Relaxed structures: MoSSe

In MoSSe, every Mo atom was replaced by Ti, Hf or W. Each began in the structure of MoSSe, and the atoms and the lattice relaxed within its symmetry.

TiSSe (P63mc), relaxed in PBE+D3(BJ) (VASP):
{"group": "P6_3mc", "cell": {"a": 3.378, "c": 11.986}, "sites": [["S", "2b", "1/3", "2/3", 0.3757], ["Se", "2b", "1/3", "2/3", 0.1168], ["Ti", "2b", "1/3", "2/3", 0.7575]]}

HfSSe (P63mc), held on the lattice of MoSSe, relaxed in PBE+D3(BJ) (VASP):
{"group": "P6_3mc", "cell": {"a": 3.212, "c": 12.37}, "sites": [["Hf", "2b", "1/3", "2/3", 0.7575], ["S", "2b", "1/3", "2/3", 0.3871], ["Se", "2b", "1/3", "2/3", 0.1054]]}
